Crystal record: Cd2PbS3 (I-4m2)

This crystal was built from Cd2HgS3 (I-4m2; itself made from CdS by substitution) by replacing Hg by Pb.

How was it computed?
We optimised the atoms and lattice with plane-wave PBEsol in VASP, keeping the symmetry. We then ran the hybrid HSE06@PBE (GPAW) and r2SCAN+rVV10 (VASP) on the result. For comparison we relaxed it with the machine-learned potential PET-MAD-S 1.6.

Computing times, on virtual CPUs of a shared server
Method | k-points | One run
PBEsol (VASP) | 7×7×7 | not given
r2SCAN+rVV10 (VASP) | 7×7×7 | not given
HSE06@PBE (GPAW) | 4×4×4 | 15 min on 2 CPUs
PET-MAD-S 1.6 | n/a | under 1 s on 1 CPU
One run is the wall time to compute the 6-atom cell from scratch, at fixed geometry with those k-points, plus any analysis of its bands, orbitals and charges, which differs between methods.

A machine-learned potential finds that this structure, once disturbed, distorts and gains at least 27 meV per atom. Spin-orbit coupling is left out of the properties listed below, though the crystal holds Pb. The formation energy's elemental references include the S8 molecule.

Where are the atoms?
The crystal is tetragonal (I-4m2). Its primitive cell in POSCAR format:
Cd2PbS3
1.0
0 -4.2414 0
-4.2414 0 0
2.1207 -2.1207 -9.2777
S Cd Pb
3 2 1
Direct
0.25 0.25 0.5
0.5995 0.9005 0.801
0.9005 0.5995 0.199
0.3252 0.6748 0.3497
0.6748 0.3252 0.6503
0 0 0

Cd has 4 S at 2.54 Å; Pb has 4 S at 2.81 Å.

What is known of its stability?
At 0 K, PBEsol finds it unstable against strain.

What does the calculation predict?
Property | Method and value
Band gap (eV) | PBEsol gives 1.22, HSE06@PBE gives 1.94, r2SCAN+rVV10 gives 1.58
Formation energy (eV/atom) | PBEsol gives −0.481, PET-MAD-S 1.6 gives −0.675
Volume per atom (Å³) | PBEsol gives 27.82, PET-MAD-S 1.6 gives 28.41
Harmonic-mean electron mass (m_e) | PBEsol gives 0.287
Highest TO phonon at Γ (cm⁻¹) | PBEsol gives 271, PET-MAD-S 1.6 gives 275

In PBEsol the gap is direct; the valence edge is mainly S p; the conduction edge is mainly S s, Pb p and Cd s.